Relaxed structures: LaTi2FeO6

One point defect at a time was put into LaTi2FeO6: Fe vacancy; Ti-on-La antisite; Fe-on-La antisite. The perfect cell has 40 atoms. Its lattice was held, and the atoms relaxed.

A neutral Fe vacancy in LaTi2FeO6 (R3), 40-atom cell, spin-polarized, relaxed in r2SCAN (VASP):
{"group": "R3", "cell": {"a": 10.778, "c": 13.637}, "sites": [["Fe", "9b", 0.0114, 0.5025, 0.2736], ["La", "3a", 0, 0, 0.7358], ["La", "9b", 0.0005, 0.4997, 0.7383], ["O", "9b", 0.0021, 0.2813, 0.7265], ["O", "9b", 0.003, 0.2187, 0.2279], ["O", "9b", 0.0082, 0.7858, 0.7223], ["O", "9b", 0.0305, 0.1639, 0.8951], ["O", "9b", 0.0353, 0.6694, 0.8963], ["O", "9b", 0.0531, 0.8842, 0.3987], ["O", "9b", 0.1635, 0.027, 0.565], ["O", "9b", 0.1744, 0.1162, 0.0562], ["Ti", "3a", 0, 0, 0.4825], ["Ti", "3a", 0, 0, 0.979], ["Ti", "9b", 0.0062, 0.5043, 0.9814], ["Ti", "9b", 0.1636, 0.3334, 0.8222]]}

A neutral Fe vacancy in LaTi2FeO6 (R3), 40-atom cell, spin-polarized, relaxed in PBEsol (VASP):
{"group": "R3", "cell": {"a": 10.693, "c": 13.606}, "sites": [["Fe", "9b", 0.0046, 0.5035, 0.2741], ["La", "3a", 0, 0, 0.7339], ["La", "9b", 0.1678, 0.8314, 0.0732], ["O", "9b", 0.0047, 0.2176, 0.2258], ["O", "9b", 0.0067, 0.284, 0.7234], ["O", "9b", 0.007, 0.7846, 0.7237], ["O", "9b", 0.0246, 0.163, 0.8944], ["O", "9b", 0.0331, 0.6701, 0.8973], ["O", "9b", 0.0572, 0.8879, 0.3984], ["O", "9b", 0.1633, 0.028, 0.5655], ["O", "9b", 0.1726, 0.1181, 0.0573], ["Ti", "3a", 0, 0, 0.4846], ["Ti", "3a", 0, 0, 0.9803], ["Ti", "9b", 0.0008, 0.4964, 0.4892], ["Ti", "9b", 0.0046, 0.5026, 0.9807]]}

A neutral Ti-on-La antisite in LaTi2FeO6 (R3), 40-atom cell, spin-polarized, relaxed in r2SCAN (VASP):
{"group": "R3", "cell": {"a": 10.778, "c": 13.637}, "sites": [["Fe", "3a", 0, 0, 0.2787], ["Fe", "9b", 0.0309, 0.5183, 0.2811], ["La", "9b", 0.1639, 0.3347, 0.0701], ["O", "9b", 0.0015, 0.8261, 0.7264], ["O", "9b", 0.0061, 0.2882, 0.7258], ["O", "9b", 0.0223, 0.668, 0.8943], ["O", "9b", 0.026, 0.1633, 0.8948], ["O", "9b", 0.0488, 0.882, 0.3843], ["O", "9b", 0.138, 0.4662, 0.8954], ["O", "9b", 0.1734, 0.0276, 0.5487], ["O", "9b", 0.1822, 0.1276, 0.0561], ["Ti", "3a", 0, 0, 0.4824], ["Ti", "3a", 0, 0, 0.8001], ["Ti", "3a", 0, 0, 0.9814], ["Ti", "9b", 0.0038, 0.5022, 0.488], ["Ti", "9b", 0.1759, 0.8238, 0.3156]]}

A neutral Ti-on-La antisite in LaTi2FeO6 (R3), 40-atom cell, spin-polarized, relaxed in PBEsol (VASP):
{"group": "R3", "cell": {"a": 10.693, "c": 13.606}, "sites": [["Fe", "3a", 0, 0, 0.2842], ["Fe", "9b", 0.043, 0.5346, 0.2868], ["La", "9b", 0.0003, 0.4933, 0.7357], ["O", "9b", 0.0032, 0.6874, 0.2236], ["O", "9b", 0.0095, 0.2867, 0.7238], ["O", "9b", 0.0311, 0.1623, 0.8978], ["O", "9b", 0.0494, 0.8794, 0.3824], ["O", "9b", 0.1335, 0.4609, 0.8954], ["O", "9b", 0.1658, 0.1634, 0.7278], ["O", "9b", 0.1713, 0.0254, 0.5463], ["O", "9b", 0.1789, 0.1257, 0.0591], ["Ti", "3a", 0, 0, 0.4777], ["Ti", "3a", 0, 0, 0.7991], ["Ti", "3a", 0, 0, 0.9867], ["Ti", "9b", 0.0067, 0.5047, 0.4882], ["Ti", "9b", 0.1762, 0.3537, 0.312]]}

A neutral Fe-on-La antisite in LaTi2FeO6 (R3), 40-atom cell, spin-polarized, relaxed in r2SCAN (VASP):
{"group": "R3", "cell": {"a": 10.778, "c": 13.637}, "sites": [["Fe", "3a", 0, 0, 0.2786], ["Fe", "3a", 0, 0, 0.7899], ["Fe", "9b", 0.0213, 0.5112, 0.2777], ["La", "9b", 0.0004, 0.4976, 0.737], ["O", "9b", 0.0031, 0.8139, 0.7253], ["O", "9b", 0.0051, 0.2875, 0.725], ["O", "9b", 0.024, 0.6693, 0.8955], ["O", "9b", 0.0256, 0.166, 0.8978], ["O", "9b", 0.0489, 0.8826, 0.3853], ["O", "9b", 0.1388, 0.4674, 0.8948], ["O", "9b", 0.1747, 0.028, 0.551], ["O", "9b", 0.1789, 0.1238, 0.0562], ["Ti", "3a", 0, 0, 0.484], ["Ti", "3a", 0, 0, 0.98], ["Ti", "9b", 0.0054, 0.5017, 0.4886], ["Ti", "9b", 0.1736, 0.8229, 0.3165]]}

A neutral Fe-on-La antisite in LaTi2FeO6 (R3), 40-atom cell, spin-polarized, relaxed in PBEsol (VASP):
{"group": "R3", "cell": {"a": 10.693, "c": 13.606}, "sites": [["Fe", "3a", 0, 0, 0.2706], ["Fe", "3a", 0, 0, 0.7935], ["Fe", "9b", 0.0193, 0.5079, 0.2822], ["La", "9b", 0.166, 0.3351, 0.0698], ["O", "9b", 0.0035, 0.814, 0.7239], ["O", "9b", 0.0048, 0.2874, 0.7249], ["O", "9b", 0.0201, 0.1671, 0.9007], ["O", "9b", 0.0224, 0.6687, 0.8943], ["O", "9b", 0.0497, 0.8859, 0.3838], ["O", "9b", 0.1373, 0.4674, 0.894], ["O", "9b", 0.1739, 0.0287, 0.5485], ["O", "9b", 0.1762, 0.1227, 0.0587], ["Ti", "3a", 0, 0, 0.4854], ["Ti", "3a", 0, 0, 0.9824], ["Ti", "9b", 0.0089, 0.5044, 0.4889], ["Ti", "9b", 0.1742, 0.3494, 0.3146]]}
